Relaxed structures: MoSiC2

The Si and Mo atoms of MoSiC2 were arranged in different patterns on the sites that they share. All patterns used one cell of 16 atoms with 8 of these sites, and the atoms and the lattice relaxed.

MoSiC2 (Amm2), Pm order with 67% unlike pairs, relaxed in PBE:
{"group": "Amm2", "cell": {"a": 3.144, "b": 6.288, "c": 9.603}, "sites": [["C", "2a", 0, 0, 0.011], ["C", "2a", 0, 0, 0.5108], ["C", "4e", 0.5, 0.25, 0.7391], ["Mo", "4d", 0, 0.2499, 0.875], ["Si", "2b", 0.5, 0, 0.1251], ["Si", "2b", 0.5, 0, 0.6249]]}

MoSiC2 (Pm), Pm order with 50% unlike pairs, relaxed in PBE:
{"group": "Pm", "cell": {"a": 5.39, "b": 3.112, "c": 5.872, "beta": 107.81}, "sites": [["C", "1a", 0.0072, 0, 0.0214], ["C", "1a", 0.4905, 0, 0.4713], ["C", "1b", 0.5071, 0.5, 0.0216], ["C", "1b", 0.9901, 0.5, 0.4707], ["Mo", "1a", 0.8797, 0, 0.6377], ["Mo", "1b", 0.3789, 0.5, 0.6379], ["Si", "1a", 0.3733, 0, 0.1199], ["Si", "1b", 0.8731, 0.5, 0.1194]]}
